Relaxed structures: Ti5In6

One point defect at a time was put into Ti5In6: Ti vacancy (site 2 of 3); Ti vacancy (site 3 of 3). The perfect cell has 33 atoms. Its lattice was held, and the atoms relaxed.

Ti5In6 (Immm), relaxed in r2SCAN+D3(BJ)-ATM:
{"group": "Immm", "cell": {"a": 4.535, "b": 7.176, "c": 13.253}, "sites": [["In", "4h", 0, 0.2033, 0.5], ["In", "8l", 0, 0.2811, 0.1523], ["Ti", "2a", 0, 0, 0], ["Ti", "4i", 0, 0, 0.2972], ["Ti", "4j", 0, 0.5, 0.3495]]}

A neutral Ti vacancy (site 2 of 3) in Ti5In6 (Immm), 33-atom cell, relaxed in r2SCAN:
32
Lattice="2.2748 3.6094 6.6539 -2.2748 -3.6094 6.6539 9.0992 -7.2188 0" pbc="T T T"
In 4.57 -5.187 2.047
In 4.516 -1.719 2.335
Ti 2.275 -3.609 2.668
Ti 6.791 -3.488 2.665
Ti 0.073 0.045 3.98
In 6.845 -8.806 4.543
In 6.804 -5.632 4.543
Ti 9.099 -3.609 4.632
In 2.395 -1.523 4.585
In 2.45 1.482 4.62
Ti 4.537 -3.666 4.66
Ti 0.013 -3.553 4.66
In 4.522 -8.681 6.635
In 4.508 -5.76 6.628
In 9.126 -5.757 6.635
Ti 2.275 -3.609 6.61
Ti 6.832 -3.592 6.589
In 0.041 -1.458 6.628
In 4.508 -1.477 6.713
In 4.591 1.477 6.713
Ti 4.667 -3.673 8.608
Ti 9.099 -3.609 8.606
Ti -0.117 -3.546 8.608
In 6.763 -8.784 8.651
In 6.886 -5.653 8.651
In 2.254 1.577 8.701
In 2.309 -1.891 8.989
Ti 0.034 -0.121 9.319
Ti 6.751 -3.654 10.634
In 4.43 -2.087 11.238
In 4.375 -5.091 11.274
Ti -0.008 -0.017 13.243

A neutral Ti vacancy (site 2 of 3) in Ti5In6 (Immm), 33-atom cell, relaxed in PBEsol:
32
Lattice="2.2568 3.5778 6.5908 -2.2568 -3.5778 6.5908 9.0273 -7.1556 0" pbc="T T T"
In 4.535 -5.136 2.023
In 4.483 -1.707 2.31
Ti 2.257 -3.578 2.641
Ti 6.74 -3.466 2.643
Ti 0.069 0.042 3.941
In 6.791 -8.725 4.507
In 6.75 -5.586 4.507
In 2.377 -1.507 4.539
Ti 4.503 -3.628 4.622
Ti 9.027 -3.578 4.598
Ti 0.011 -3.527 4.622
In 2.431 1.469 4.576
Ti 2.257 -3.578 6.543
Ti 6.777 -3.56 6.528
In 4.486 -8.606 6.57
In 4.465 -5.709 6.568
In 9.055 -5.705 6.57
In 0.048 -1.446 6.568
In 4.466 -1.463 6.65
In 4.561 1.463 6.65
Ti 4.629 -3.639 8.523
Ti 9.027 -3.578 8.518
Ti -0.115 -3.517 8.523
In 6.712 -8.706 8.566
In 6.828 -5.605 8.566
In 2.235 1.558 8.614
In 2.287 -1.871 8.9
Ti 0.03 -0.112 9.234
Ti 6.702 -3.62 10.532
In 4.394 -2.071 11.13
In 4.34 -5.046 11.167
Ti -0.007 -0.018 13.118

A neutral Ti vacancy (site 2 of 3) in Ti5In6 (Immm), 33-atom cell, relaxed in r2SCAN+D3(BJ)-ATM:
32
Lattice="2.2674 3.5882 6.6266 -2.2674 -3.5882 6.6266 9.0696 -7.1763 0" pbc="T T T"
In 4.555 -5.152 2.033
In 4.502 -1.71 2.326
Ti 2.267 -3.588 2.658
Ti 6.77 -3.473 2.655
Ti 0.073 0.044 3.962
In 6.823 -8.748 4.53
In 6.781 -5.604 4.53
Ti 4.521 -3.647 4.64
Ti 9.07 -3.588 4.61
Ti 0.014 -3.529 4.64
In 2.39 -1.51 4.568
In 2.445 1.472 4.603
In 4.507 -8.63 6.606
In 4.49 -5.729 6.603
In 9.097 -5.722 6.606
Ti 2.267 -3.588 6.583
Ti 6.809 -3.572 6.563
In 0.045 -1.447 6.603
In 4.491 -1.466 6.684
In 4.578 1.466 6.684
In 6.743 -8.73 8.61
In 6.861 -5.623 8.61
Ti 4.649 -3.65 8.574
Ti 9.07 -3.588 8.573
Ti -0.115 -3.527 8.574
In 2.247 1.564 8.66
In 2.3 -1.878 8.953
Ti 0.033 -0.115 9.282
Ti 6.729 -3.632 10.588
In 4.357 -5.06 11.23
In 4.412 -2.078 11.195
Ti -0.007 -0.016 13.189

A neutral Ti vacancy (site 3 of 3) in Ti5In6 (Immm), 33-atom cell, relaxed in r2SCAN:
32
Lattice="2.2748 3.6094 6.6539 -2.2748 -3.6094 6.6539 9.0992 -7.2188 0" pbc="T T T"
In 4.548 -5.195 2.046
In 4.551 -1.991 2.02
Ti 6.824 -3.609 2.723
Ti 2.286 -3.546 2.664
Ti 9.063 -7.237 3.977
In 6.824 -8.851 4.597
In 6.821 -5.64 4.627
Ti 0 -3.609 4.577
Ti 4.557 -3.585 4.644
Ti 9.092 -3.634 4.644
In 2.273 -1.539 4.642
In 2.277 1.539 4.642
Ti 2.343 -3.596 6.647
Ti 6.824 -3.609 6.649
Ti 11.306 -3.623 6.647
In 4.538 -8.691 6.657
In 9.073 -5.808 6.652
In 4.561 -5.747 6.657
In -0.013 -1.604 6.718
In 4.576 -1.411 6.652
In 4.563 1.604 6.718
In 6.823 -8.838 8.674
In 6.826 -5.633 8.7
Ti 4.541 -3.598 8.657
Ti 9.107 -3.62 8.657
In 2.282 -1.584 8.658
In 2.267 1.584 8.658
Ti -0.012 -0.064 9.317
Ti 2.311 -3.591 10.631
Ti 6.824 -3.609 10.643
In 4.553 -5.188 11.281
In 4.55 -1.978 11.251

A neutral Ti vacancy (site 3 of 3) in Ti5In6 (Immm), 33-atom cell, relaxed in PBEsol:
32
Lattice="2.2568 3.5778 6.5908 -2.2568 -3.5778 6.5908 9.0273 -7.1556 0" pbc="T T T"
In 4.516 -5.152 2.023
In 4.504 -1.968 2.009
Ti 2.266 -3.545 2.631
Ti 6.77 -3.578 2.689
Ti 8.988 -7.176 3.955
Ti 0 -3.578 4.535
In 6.767 -8.764 4.562
In 6.766 -5.589 4.585
Ti 4.523 -3.556 4.601
Ti 9.018 -3.6 4.601
In 2.256 -1.529 4.575
In 2.257 1.529 4.575
In 4.505 -8.617 6.597
In 9.007 -5.754 6.586
In 4.522 -5.694 6.597
Ti 2.326 -3.566 6.575
Ti 6.77 -3.578 6.586
Ti 11.215 -3.589 6.575
In 4.533 -1.401 6.586
In -0.01 -1.603 6.665
In 4.524 1.603 6.665
In 6.78 -8.766 8.6
In 6.768 -5.582 8.614
Ti 4.503 -3.567 8.57
Ti 9.038 -3.588 8.57
In 2.25 -1.581 8.58
In 2.264 1.581 8.58
Ti -0.009 -0.033 9.222
Ti 2.296 -3.557 10.546
Ti 6.77 -3.578 10.544
In 4.518 -5.144 11.176
In 4.517 -1.97 11.153

A neutral Ti vacancy (site 3 of 3) in Ti5In6 (Immm), 33-atom cell, relaxed in r2SCAN+D3(BJ)-ATM:
32
Lattice="2.2674 3.5882 6.6266 -2.2674 -3.5882 6.6266 9.0696 -7.1763 0" pbc="T T T"
In 4.535 -5.161 2.031
In 4.535 -1.983 2.01
Ti 6.802 -3.588 2.712
Ti 2.279 -3.533 2.657
Ti 9.037 -7.196 3.958
In 6.802 -8.79 4.586
In 6.8 -5.612 4.612
Ti 0 -3.588 4.559
Ti 4.542 -3.565 4.624
Ti 9.062 -3.611 4.624
In 2.266 -1.529 4.623
In 2.269 1.529 4.623
In 4.524 -8.638 6.63
In 9.045 -5.776 6.623
In 4.545 -5.715 6.63
Ti 2.333 -3.575 6.62
Ti 6.802 -3.588 6.622
Ti 11.272 -3.601 6.62
In 4.559 -1.4 6.623
In -0.013 -1.596 6.694
In 4.547 1.596 6.694
In 6.802 -8.782 8.636
Ti 4.527 -3.576 8.621
Ti 9.078 -3.6 8.621
In 2.271 -1.572 8.619
In 2.263 1.572 8.619
In 6.802 -5.604 8.658
Ti -0.012 -0.055 9.284
Ti 2.3 -3.568 10.585
Ti 6.802 -3.588 10.593
In 4.537 -5.153 11.239
In 4.535 -1.974 11.213
